Computed properties of Ni10Au2InCo3 (Pmmm)

This crystal was built from Ni3In (Pm-3m) by replacing 16.7% of the Ni by Co in an ordered pattern, then replacing Co by Au, then replacing 75% of the In by Co in an ordered pattern.

Structure relaxed by PBEsol in a DFT program. Also run on that structure: the hybrid HSE06. Relaxed separately: the machine-learned potential PET-OMat-S.

Computing times, on virtual CPUs of a shared AMD EPYC server
Method | k-points | One run
PBEsol | 6×6×4 | 1.7 min on 2 CPUs
r2SCAN | 6×6×4 | 3.8 min on 2 CPUs
HSE06 | 6×6×4 | 2.5 min on 16 CPUs
PET-OMat-S | n/a | under 1 s on 1 CPU
One run is the wall time to compute the 16-atom cell from scratch, at fixed geometry with those k-points, plus any analysis of its bands, orbitals and charges, which differs between methods.

HSE06 tends to make a metal's bands too wide and its moments too large, so a GGA is often nearer to measurement. The spins were started parallel, and another order may lie lower.

Property | Method and value
Formation energy (eV/atom) | PBEsol gives 0.099, PET-OMat-S gives 0.095
Spin moment per atom (μB) | PBEsol gives 0.65, HSE06 gives 0.82
Volume per atom (Å³) | PBEsol gives 11.86, PET-OMat-S gives 12.35
Bulk modulus (GPa) | PBEsol gives 203, PET-OMat-S gives 174

It has no band gap in PBEsol, and the states at the Fermi level are mainly Ni d and Co d. It has none in HSE06 either.

At 0 K, PET-OMat-S finds no imaginary vibration in a supercell of 64 atoms. In PBEsol it is unstable against its elements.

{"space_group": "Pmmm (No. 47)", "abc_angstrom": [5.136, 5.221, 7.078], "angles": [90, 90, 90], "sites": [["Au", "1b", 0.5, 0, 0], ["Au", "1g", 0, 0.5, 0.5], ["Ni", "1e", 0, 0.5, 0], ["Ni", "1d", 0.5, 0, 0.5], ["Ni", "8A", 0.2563, 0.2615, 0.2407], ["Co", "1a", 0, 0, 0], ["Co", "1h", 0.5, 0.5, 0.5], ["Co", "1f", 0.5, 0.5, 0], ["In", "1c", 0, 0, 0.5]]}